Crystal record: Eu2CoRu3Si4 (C222)

Eu2CoRu3Si4 was derived from EuRu2Si2 (I4/mmm) by replacing 25% of the Ru by Co in an ordered pattern.

The geometry is from PBEsol (420 eV cutoff) under symmetry constraints. Values from the machine-learned potential SevenNet-l3i5 and r2SCAN follow a separate relaxation.

Computing times, on virtual CPUs of a shared AMD EPYC server
Method | k-points | One run
PBEsol | 6×6×6 | 2.2 min on 1 CPU
r2SCAN | 6×6×6 | 2.4 min on 1 CPU
SevenNet-l3i5 | n/a | under 1 s on 1 CPU
One run is the wall time to compute the 10-atom cell from scratch, at fixed geometry with those k-points, plus any analysis of its bands, orbitals and charges, which differs between methods.

PBEsol: Without U the 4f levels lie too near the Fermi level. r2SCAN: Without U the 4f levels lie too near the Fermi level. The density of states is a broadened average over interpolated bands, and can be 20% or more from the value at the Fermi level itself. Bulk Eu2CoRu3Si4 was computed with parallel spins. At its relaxed geometry under PBEsol, the lower of two antiparallel starts ends within 15 meV per magnetic atom, so the true order is left open.

Orthorhombic, C222 (No. 21), with a = 5.778 Å, b = 9.802 Å, c = 5.780 Å
Si 8l (0.245, 0.116, 0.255)
Co 2d (0, 0, 1/2)
Ru 2b (0, 1/2, 0), 2c (0, 1/2, 1/2), 2a (0, 0, 0)
Eu 4k (1/4, 1/4, 0.750)

At 0 K, PBEsol finds no imaginary vibration at the zone centre. Its PBEsol energy of mixing from EuRu2Si2 and EuCo2Si2 in the I4/mmm structure is +4 meV/atom.

Property | PBEsol | SevenNet-l3i5 | r2SCAN
Formation energy (eV/atom) | −0.787 | −0.734 | −0.767
Spin moment per atom (μB) | 1.35 | n/a | 1.38
Volume per atom (Å³) | 16.37 | 17.16 | 16.89
Bulk modulus (GPa) | 128 | 115 | 113
Density of states within 0.4 eV of E_F (states/eV per atom) | 1.69 | n/a | 1.23

It has no band gap in PBEsol, and the states at the Fermi level are mainly Eu f. The hybrid HSE06 in a DFT program has no result, as its electronic state failed the program's own checks.